Relaxed structures: HfVS4

In HfVS4, the spins of the V atoms were started parallel, alternating in sign from one plane of V to the next, or absent. Indices refer to the conventional cell of the ordered crystal (C2/m). On the hexagonal axes of the simpler crystal in which V and Hf aren't told apart, (010) is of the type {11-20}. The atoms, the lattice and the sizes of the moments relaxed in each state.

HfVS4 (C2/m), spins ferromagnetic, relaxed in PBE+D3(BJ) (VASP):
{"group": "C2/m", "cell": {"a": 12.681, "b": 3.409, "c": 5.919, "beta": 117.27}, "sites": [["Hf", "2d", 0, 0.5, 0.5], ["S", "4i", 0.1263, 0.5, 0.275], ["S", "4i", 0.1311, 0, 0.81], ["V", "2a", 0, 0, 0]]}

HfVS4 (C2/m), spins alternating (001) planes, relaxed in PBE+D3(BJ) (VASP):
{"group": "C2/m", "cell": {"a": 12.661, "b": 3.4, "c": 5.899, "beta": 117.08}, "sites": [["Hf", "2d", 0, 0.5, 0.5], ["S", "4i", 0.1268, 0.5, 0.2748], ["S", "4i", 0.1315, 0, 0.8108], ["V", "2a", 0, 0, 0]]}

HfVS4 (C2/m), spins alternating (010) planes, relaxed in PBE+D3(BJ) (VASP):
{"group": "C2/m", "cell": {"a": 12.702, "b": 3.408, "c": 5.916, "beta": 117.32}, "sites": [["Hf", "2d", 0, 0.5, 0.5], ["S", "4i", 0.1262, 0.5, 0.2752], ["S", "4i", 0.131, 0, 0.8103], ["V", "2a", 0, 0, 0]]}

HfVS4 (started in C2/m), spins alternating (110) planes, relaxed in PBE+D3(BJ) (VASP):
{"group": "P-1", "cell": {"a": 3.389, "b": 5.889, "c": 6.558, "alpha": 63.92, "beta": 75.03, "gamma": 89.98}, "sites": [["Hf", "1e", 0.5, 0.5, 0], ["S", "2i", 0.1312, 0.812, 0.7368], ["S", "2i", 0.3735, 0.7245, 0.254], ["V", "1a", 0, 0, 0]]}

HfVS4 (C2/m), no spin, relaxed in PBE+D3(BJ) (VASP):
{"group": "C2/m", "cell": {"a": 12.673, "b": 3.374, "c": 5.877, "beta": 116.88}, "sites": [["Hf", "2d", 0, 0.5, 0.5], ["S", "4i", 0.1272, 0.5, 0.2753], ["S", "4i", 0.1318, 0, 0.8125], ["V", "2a", 0, 0, 0]]}
